Relaxed structures: Pt

In pure Pt, every Pt atom was replaced by Rh or Ir. Each began in the structure of Pt, and the atoms and the lattice relaxed within its symmetry.

Pt (I4/mmm), relaxed in WC (ABINIT):
{"group": "I4/mmm", "cell": {"a": 3.367, "c": 2.719}, "sites": [["Pt", "2a", 0, 0, 0]]}

Pt (I4/mmm), relaxed in MS-B86bl (VASP):
{"group": "I4/mmm", "cell": {"a": 3.351, "c": 2.689}, "sites": [["Pt", "2a", 0, 0, 0]]}

Pt (I4/mmm), relaxed in SCAN (VASP):
{"group": "I4/mmm", "cell": {"a": 3.351, "c": 2.661}, "sites": [["Pt", "2a", 0, 0, 0]]}

Pt (I4/mmm), relaxed in HSE06 (VASP):
{"group": "I4/mmm", "cell": {"a": 3.359, "c": 2.714}, "sites": [["Pt", "2a", 0, 0, 0]]}

Rh (I4/mmm), unstable to distortion according to a learned potential, relaxed in r2SCAN (VASP):
{"group": "I4/mmm", "cell": {"a": 3.258, "c": 2.659}, "sites": [["Rh", "2a", 0, 0, 0]]}

Rh (I4/mmm), unstable to distortion according to a learned potential, relaxed in PBEsol (VASP):
{"group": "I4/mmm", "cell": {"a": 3.233, "c": 2.645}, "sites": [["Rh", "2a", 0, 0, 0]]}

Rh (I4/mmm), unstable to distortion according to a learned potential, relaxed in WC (ABINIT):
{"group": "I4/mmm", "cell": {"a": 3.246, "c": 2.655}, "sites": [["Rh", "2a", 0, 0, 0]]}

Rh (I4/mmm), unstable to distortion according to a learned potential, relaxed in MS-B86bl (VASP):
{"group": "I4/mmm", "cell": {"a": 3.251, "c": 2.653}, "sites": [["Rh", "2a", 0, 0, 0]]}

Rh (I4/mmm), unstable to distortion according to a learned potential, relaxed in SCAN (VASP):
{"group": "I4/mmm", "cell": {"a": 3.236, "c": 2.645}, "sites": [["Rh", "2a", 0, 0, 0]]}

Rh (I4/mmm), unstable to distortion according to a learned potential, relaxed in HSE06 (VASP):
{"group": "I4/mmm", "cell": {"a": 3.246, "c": 2.631}, "sites": [["Rh", "2a", 0, 0, 0]]}

Ir (I4/mmm), unstable to distortion according to a learned potential, relaxed in PBEsol (VASP):
{"group": "I4/mmm", "cell": {"a": 3.313, "c": 2.644}, "sites": [["Ir", "2a", 0, 0, 0]]}

Ir (I4/mmm), unstable to distortion according to a learned potential, relaxed in WC (ABINIT):
{"group": "I4/mmm", "cell": {"a": 3.323, "c": 2.649}, "sites": [["Ir", "2a", 0, 0, 0]]}

Ir (I4/mmm), unstable to distortion according to a learned potential, relaxed in MS-B86bl (VASP):
{"group": "I4/mmm", "cell": {"a": 3.308, "c": 2.633}, "sites": [["Ir", "2a", 0, 0, 0]]}

Ir (I4/mmm), unstable to distortion according to a learned potential, relaxed in SCAN (VASP):
{"group": "I4/mmm", "cell": {"a": 3.298, "c": 2.592}, "sites": [["Ir", "2a", 0, 0, 0]]}

Ir (I4/mmm), unstable to distortion according to a learned potential, relaxed in HSE06 (VASP):
{"group": "I4/mmm", "cell": {"a": 3.322, "c": 2.637}, "sites": [["Ir", "2a", 0, 0, 0]]}
